Relaxed structures: GaAl2PAs2

Films of GaAl2PAs2 with (100) faces were cut to different thicknesses. Each has the bulk's composition, and bare surfaces. Indices refer to the conventional cell of the ordered crystal (Immm). The in-plane lattice was held at the bulk's, and all atoms relaxed.

The (100) surface of GaAl2PAs2 (Immm), 3.6 Å film, relaxed in r2SCAN (VASP):
12
Lattice="11.2909 0 0 0 5.1947 0 0 0 14.8017" pbc="T T F"
As 2.023 2.597 6.091
As 9.267 2.597 6.091
P 5.645 2.597 6.685
Al 1.965 0 6.936
Al 9.326 0 6.936
Ga 5.645 0 7.402
Ga 0 2.597 7.399
Al 3.68 2.597 7.866
Al 7.611 2.597 7.866
P 0 0 8.117
As 3.622 0 8.71
As 7.669 0 8.71

The (100) surface of GaAl2PAs2 (Immm), 3.6 Å film, relaxed in PBEsol (VASP):
12
Lattice="11.327 0 0 0 5.175 0 0 0 14.8017" pbc="T T F"
As 2.044 2.587 6.066
As 9.283 2.587 6.066
P 5.663 2.587 6.714
Al 1.989 0 6.913
Al 9.338 0 6.913
Ga 5.663 0 7.433
Ga 0 2.587 7.369
Al 3.675 2.587 7.889
Al 7.652 2.587 7.889
P 0 0 8.088
As 3.62 0 8.736
As 7.707 0 8.736

The (100) surface of GaAl2PAs2 (Immm), 5.4 Å film, relaxed in r2SCAN (VASP):
18
Lattice="11.2909 0 0 0 5.1947 0 0 0 16.6034" pbc="T T F"
Ga 5.645 0 6.463
As 1.924 2.597 6.499
P 5.645 2.597 6.461
As 9.367 2.597 6.499
Al 1.81 0 6.697
Al 9.48 0 6.697
P 0 0 8.302
As 3.731 0 8.302
As 7.56 0 8.302
Ga 0 2.597 8.302
Al 3.962 2.597 8.302
Al 7.329 2.597 8.302
Al 1.81 0 9.906
Al 9.48 0 9.906
Ga 5.645 0 10.141
As 1.924 2.597 10.104
P 5.645 2.597 10.143
As 9.367 2.597 10.104

The (100) surface of GaAl2PAs2 (Immm), 5.4 Å film, relaxed in PBEsol (VASP):
18
Lattice="11.327 0 0 0 5.175 0 0 0 16.6034" pbc="T T F"
P 5.663 2.587 6.429
Ga 5.663 0 6.481
As 1.949 2.587 6.542
As 9.378 2.587 6.542
Al 1.794 0 6.68
Al 9.533 0 6.68
P 0 0 8.302
As 3.73 0 8.302
As 7.597 0 8.302
Ga 0 2.587 8.302
Al 4.032 2.587 8.302
Al 7.295 2.587 8.302
Al 1.794 0 9.923
Al 9.533 0 9.923
Ga 5.663 0 10.122
As 1.949 2.587 10.062
As 9.378 2.587 10.062
P 5.663 2.587 10.174

The (100) surface of GaAl2PAs2 (Immm), 7.2 Å film, relaxed in r2SCAN (VASP):
24
Lattice="11.2909 0 0 0 5.1947 0 0 0 18.4051" pbc="T T F"
As 2.074 2.597 6.087
As 9.217 2.597 6.087
P 5.645 2.597 6.527
Al 1.957 0 6.706
Al 9.334 0 6.706
Ga 5.645 0 6.775
Ga 0 2.597 7.374
P 0 0 7.966
Al 3.761 2.597 7.966
Al 7.53 2.597 7.966
As 3.728 0 8.395
As 7.563 0 8.395
As 1.917 2.597 10.01
As 9.374 2.597 10.01
Al 1.885 0 10.439
Al 9.406 0 10.439
P 5.645 2.597 10.439
Ga 5.645 0 11.031
Ga 0 2.597 11.63
Al 3.688 2.597 11.699
Al 7.603 2.597 11.699
P 0 0 11.878
As 3.572 0 12.318
As 7.719 0 12.318

The (100) surface of GaAl2PAs2 (Immm), 7.2 Å film, relaxed in PBEsol (VASP):
24
Lattice="11.327 0 0 0 5.175 0 0 0 18.4051" pbc="T T F"
As 2.041 2.587 6.257
As 9.286 2.587 6.257
P 5.663 2.587 6.417
Ga 5.663 0 6.673
Al 1.914 0 6.81
Al 9.413 0 6.81
Ga 0 2.587 7.697
Al 3.89 2.587 8.043
Al 7.437 2.587 8.043
P 0 0 8.223
As 3.799 0 8.406
As 7.528 0 8.406
As 1.865 2.587 9.999
As 9.462 2.587 9.999
P 5.663 2.587 10.182
Al 1.773 0 10.362
Al 9.554 0 10.362
Ga 5.663 0 10.709
Al 3.749 2.587 11.595
Al 7.578 2.587 11.595
Ga 0 2.587 11.732
P 0 0 11.988
As 3.623 0 12.148
As 7.704 0 12.148
